Computed properties of Ti3V3Al2C4 (P-3m1)

This crystal was derived from Ti3Ta3Al2C4 (P-3m1; itself made from Ti3AlC2 by substitution) by replacing Ta by V.

The DFT code relaxed the cell in PBEsol, with the DFT code's soft PAW datasets, plane waves to 420 eV, Gaussian smearing of 0.1 eV. A copy was also relaxed with the machine-learned potential SevenNet-l3i5 and r2SCAN.

Computing times, on virtual CPUs of a shared Intel Xeon (Granite Rapids) server
Method | k-points | One run
PBEsol | 13×13×2 | 58 s on 1 CPU
r2SCAN | 13×13×2 | 32 s on 1 CPU
SevenNet-l3i5 | n/a | under 1 s on 1 CPU
One run is the wall time to compute the 12-atom cell from scratch, at fixed geometry with those k-points, plus any analysis of its bands, orbitals and charges, which differs between methods.

The density of states is a broadened average over interpolated bands, and can be 20% or more from the value at the Fermi level itself. The formation energy's elemental references include diamond-cubic C.

The crystal is trigonal (P-3m1). Its primitive cell in POSCAR format:
Ti3V3Al2C4
1.0
2.5731 0 -1.4856
-2.5731 0 -1.4856
0 18.0303 0
C Al Ti V
4 2 3 3
Direct
0.3333 0.6667 0.434
0.6667 0.3333 0.9278
0.3333 0.6667 0.0722
0.6667 0.3333 0.566
0 0 0.7533
0 0 0.2467
0.6667 0.3333 0.3726
0.3333 0.6667 0.6274
0 0 0
0.3333 0.6667 0.871
0.6667 0.3333 0.129
0 0 0.5

Method | Formation energy (eV/atom) | Volume per atom (Å³) | Bulk modulus (GPa) | Density of states within 0.4 eV of E_F (states/eV per atom)
PBEsol | −0.732 | 11.49 | n/a | 0.39
SevenNet-l3i5 | −0.671 | 12.00 | 150 | n/a
r2SCAN | −0.794 | 11.69 | n/a | 0.38

It has no band gap in PBEsol, and the states at the Fermi level are mainly V d and Ti d.

A sample of this composition has been made, with a cell that fits P63/mmc (Naguib et al., 2014).

At 0 K, SevenNet-l3i5 finds no imaginary vibration in a supercell of 48 atoms.